Relaxed structures: MgVO3

In MgVO3, one V atom in 6 was replaced by Ti, Ga or Mo. All runs used one cell of 30 atoms, in which the atoms and the lattice relaxed.

Ti substituting for V in MgVO3 (Cmcm), 1 in 6, spin-polarized, relaxed in r2SCAN:
30
Lattice="-5.2682 0 5.2338 2.6339 -5.0527 5.2336 2.6339 5.0527 5.2336" pbc="T T T"
Mg -0.021 0.757 2.683
O -3.885 -0.008 3.991
O -1.392 -0.003 3.989
O 1.361 0.009 4.006
O 0 -2.697 5.301
Mg 0 -0.754 5.301
V -2.638 0.709 5.293
V 2.638 0.709 5.308
O 2.633 2.353 5.318
Mg 2.626 4.3 5.295
O -3.91 0.006 6.596
O -1.361 0.009 6.596
O 1.392 -0.003 6.612
O 1.244 5.049 6.609
O -2.634 -2.376 7.918
O 2.638 -2.361 7.921
Ti -2.634 -0.676 7.918
V 2.64 -0.713 7.92
Mg 0.021 0.757 7.919
O -0.005 2.692 7.914
V -0.006 4.339 7.915
O -1.358 0.006 9.239
O 1.39 -0.004 9.226
O 3.884 -0.005 9.228
O 0.001 -2.7 10.517
Mg 0.008 -0.753 10.54
V 2.634 0.709 10.534
O -1.383 -0.008 11.844
O 1.384 -0.005 11.841
Mg 0 0.767 13.151

Ti substituting for V in MgVO3 (Cmcm), 1 in 6, spin-polarized, relaxed in PBEsol:
30
Lattice="-5.2594 0 5.2237 2.6295 -5.0688 5.2234 2.6295 5.0688 5.2234" pbc="T T T"
Mg -0.026 0.772 2.678
O -3.875 -0.006 3.985
O -1.399 -0.003 3.983
O 1.355 0.011 3.999
O 0 -2.716 5.29
Mg 0 -0.77 5.29
V -2.635 0.701 5.291
V 2.635 0.701 5.29
O 2.629 2.346 5.302
Mg 2.619 4.298 5.283
O -3.909 0.006 6.581
O -1.356 0.011 6.582
O 1.399 -0.003 6.598
O -2.63 -2.367 7.902
O 2.636 -2.358 7.902
Ti -2.63 -0.668 7.902
V 2.638 -0.709 7.902
Mg 0.026 0.772 7.903
O -0.007 2.711 7.902
V -0.009 4.36 7.902
O -1.351 0.006 9.223
O 1.395 -0.007 9.207
O 3.873 -0.004 9.209
O 0 -2.722 10.502
Mg 0.01 -0.77 10.521
V 2.629 0.704 10.514
O -1.385 -0.006 11.819
O 1.385 -0.004 11.819
O 3.863 -0.007 11.821
Mg 0 0.786 13.126

Ti substituting for V in MgVO3 (Cmcm), 1 in 6, spin-polarized, relaxed in r2SCAN+rVV10:
30
Lattice="-5.255 0 5.2216 2.6273 -5.0452 5.2213 2.6273 5.0452 5.2213" pbc="T T T"
Mg -0.022 0.754 2.676
O -3.877 -0.008 3.982
O -1.388 -0.004 3.98
O 1.357 0.01 3.996
O 0 -2.688 5.288
Mg 0 -0.753 5.288
V -2.632 0.71 5.281
V 2.631 0.71 5.296
O 2.626 2.354 5.307
Mg 2.619 4.294 5.282
O -3.901 0.007 6.58
O -1.357 0.01 6.58
O 1.387 -0.004 6.597
O 1.242 5.041 6.594
O -2.628 -2.375 7.899
O 2.633 -2.362 7.902
Ti -2.628 -0.676 7.899
V 2.634 -0.714 7.901
Mg 0.021 0.754 7.9
O -0.006 2.683 7.895
V -0.007 4.331 7.897
O -1.354 0.007 9.218
O 1.385 -0.004 9.204
O 3.875 -0.005 9.206
O 0.001 -2.691 10.49
Mg 0.008 -0.751 10.516
V 2.627 0.71 10.51
O -1.379 -0.008 11.816
O 1.379 -0.005 11.813
Mg 0 0.764 13.12

Ga substituting for V in MgVO3 (Cmcm), 1 in 6, spin-polarized, relaxed in r2SCAN:
30
Lattice="-5.2489 0 5.2069 2.6179 -5.0683 5.2004 2.6179 5.0683 5.2004" pbc="T T T"
O -1.373 0 1.376
Mg 0.014 0.781 2.668
O -3.858 -0.028 3.983
O -1.382 0.011 3.969
O 1.358 0.063 4.009
O -0.004 -2.728 5.269
Mg -0.004 -0.779 5.269
V -2.624 0.69 5.276
V 2.615 0.69 5.263
O 2.604 2.33 5.287
Mg 2.625 4.291 5.28
O -3.882 0.076 6.539
O -1.367 0.063 6.529
O 1.373 0.011 6.569
O -2.629 -2.436 7.873
O 2.583 -2.353 7.874
Ga -2.629 -0.712 7.873
V 2.611 -0.711 7.867
Mg -0.023 0.781 7.87
O 0.026 2.715 7.864
V -0.002 4.357 7.871
O 1.364 0 9.162
O 3.857 -0.04 9.177
O -1.376 0.076 9.206
O 0.005 -2.738 10.452
Mg -0.016 -0.777 10.459
V 2.613 0.696 10.469
O -1.4 -0.028 11.762
O 1.37 -0.04 11.762
Mg -0.011 0.81 13.073

Ga substituting for V in MgVO3 (Cmcm), 1 in 6, spin-polarized, relaxed in PBEsol:
30
Lattice="-5.2479 0 5.1997 2.6168 -5.0852 5.1926 2.6168 5.0852 5.1926" pbc="T T T"
Mg 0.029 0.798 2.668
O -1.383 -0.002 3.942
O -3.858 -0.042 3.957
O 1.353 0.059 4.014
O -0.005 -2.762 5.261
Mg -0.005 -0.798 5.261
V -2.619 0.694 5.251
V 2.61 0.694 5.272
O 2.591 2.337 5.295
Mg 2.639 4.293 5.277
O -3.883 0.082 6.524
O -1.363 0.059 6.509
O 1.239 -5.079 6.563
O 1.373 -0.002 6.58
O 0.029 2.745 7.845
O -2.629 -2.44 7.861
O 2.578 -2.34 7.87
Ga -2.629 -0.711 7.861
V 2.61 -0.698 7.864
Mg -0.039 0.798 7.855
V -0.003 4.387 7.851
O 1.368 0.006 9.152
O 3.852 -0.04 9.171
O -1.375 0.082 9.199
O 0.016 -2.748 10.42
Mg -0.032 -0.792 10.439
V 2.612 0.681 10.454
O 1.372 -0.04 11.737
O -1.4 -0.042 11.766
Mg -0.012 0.823 13.054

Ga substituting for V in MgVO3 (Cmcm), 1 in 6, spin-polarized, relaxed in r2SCAN+rVV10:
30
Lattice="-5.236 0 5.1946 2.6108 -5.0614 5.1874 2.6108 5.0614 5.1874" pbc="T T T"
O -1.368 0 1.373
Mg 0.014 0.78 2.662
O -3.85 -0.03 3.973
O -1.377 0.011 3.959
O 1.353 0.062 3.999
O -0.005 -2.722 5.256
Mg -0.005 -0.779 5.256
V -2.617 0.691 5.261
V 2.607 0.691 5.251
O 2.595 2.332 5.276
Mg 2.619 4.285 5.268
O -3.873 0.077 6.524
O -1.362 0.062 6.513
O 1.368 0.011 6.554
V 2.604 -0.712 7.849
O 0.028 2.708 7.845
O -2.623 -2.434 7.854
O 2.573 -2.354 7.855
Ga -2.623 -0.711 7.854
Mg -0.024 0.78 7.851
V -0.003 4.35 7.851
O 1.359 0 9.14
O 3.848 -0.04 9.154
O -1.372 0.077 9.183
O 0.006 -2.73 10.424
Mg -0.018 -0.777 10.432
V 2.606 0.696 10.444
O -1.396 -0.03 11.735
O 1.364 -0.04 11.733
Mg -0.012 0.807 13.041

Mo substituting for V in MgVO3 (Cmcm), 1 in 6, spin-polarized, relaxed in r2SCAN:
30
Lattice="-5.2655 0 5.2413 2.6324 -5.0824 5.241 2.6324 5.0824 5.241" pbc="T T T"
Mg -0.022 0.777 2.695
O -3.884 -0.061 3.992
O -1.383 -0.023 3.988
O 1.371 0.083 4.024
O 0 -2.7 5.308
Mg 0 -0.744 5.308
V -2.642 0.735 5.27
V 2.641 0.735 5.347
Mg 2.624 4.327 5.328
O 2.661 2.389 5.432
O 1.247 -5.059 6.619
O 1.383 -0.023 6.628
O -3.902 0.088 6.605
O -1.371 0.083 6.593
O -2.633 -2.505 7.929
Mo -2.633 -0.783 7.929
V 2.62 -0.726 7.942
Mg 0.022 0.777 7.921
O 0.036 2.711 7.887
V 0.012 4.356 7.915
O 2.596 -2.371 7.97
O 1.385 0.024 9.238
O 3.875 -0.017 9.253
O -1.364 0.088 9.253
O -0.029 -2.694 10.426
Mg 0.008 -0.756 10.53
V 2.632 0.728 10.549
O 1.389 -0.017 11.845
O -1.382 -0.061 11.865
Mg -0.001 0.64 13.17

Mo substituting for V in MgVO3 (Cmcm), 1 in 6, spin-polarized, relaxed in PBEsol:
30
Lattice="-5.2592 0 5.229 2.6282 -5.0981 5.2276 2.6282 5.0981 5.2276" pbc="T T T"
Mg -0.035 0.793 2.69
O -3.878 -0.062 3.987
O -1.391 -0.027 3.984
O 1.366 0.084 4.006
O -0.001 -2.718 5.295
Mg -0.001 -0.762 5.295
V -2.642 0.725 5.265
V 2.64 0.725 5.325
Mg 2.615 4.323 5.314
O 2.658 2.379 5.416
O 1.235 -5.078 6.603
O 1.389 -0.027 6.606
O -3.903 0.086 6.596
O -1.368 0.084 6.584
O -2.631 -2.486 7.91
O 2.596 -2.368 7.95
Mo -2.631 -0.763 7.91
V 2.62 -0.722 7.919
Mg 0.033 0.793 7.9
O 0.03 2.73 7.868
V 0.006 4.376 7.899
O 1.391 0.02 9.214
O 3.865 -0.013 9.228
O -1.358 0.086 9.223
O -0.032 -2.719 10.402
Mg 0.011 -0.775 10.503
V 2.627 0.724 10.523
O -1.383 -0.062 11.832
O 1.389 -0.013 11.817
Mg -0.002 0.665 13.137

Mo substituting for V in MgVO3 (Cmcm), 1 in 6, spin-polarized, relaxed in r2SCAN+rVV10:
30
Lattice="-5.2506 0 5.2292 2.6248 -5.0745 5.2288 2.6248 5.0745 5.2288" pbc="T T T"
Mg -0.021 0.774 2.689
O -3.874 -0.065 3.983
O -1.378 -0.026 3.978
O 1.367 0.086 4.015
O 0 -2.69 5.296
Mg 0 -0.742 5.296
V -2.635 0.736 5.254
V 2.634 0.736 5.338
Mg 2.617 4.32 5.316
O 2.656 2.389 5.431
O 1.244 -5.05 6.604
O 1.378 -0.026 6.614
O -3.891 0.091 6.589
O -1.368 0.086 6.576
O -2.626 -2.504 7.911
Mo -2.626 -0.783 7.911
V 2.612 -0.728 7.926
Mg 0.021 0.774 7.903
O 0.036 2.702 7.864
V 0.012 4.346 7.895
O 2.588 -2.373 7.957
O 1.38 0.025 9.217
O 3.865 -0.017 9.233
O -1.36 0.091 9.232
O -0.032 -2.685 10.389
Mg 0.007 -0.754 10.504
V 2.625 0.73 10.525
O -1.377 -0.065 11.838
O 1.384 -0.017 11.817
Mg -0.001 0.639 13.139
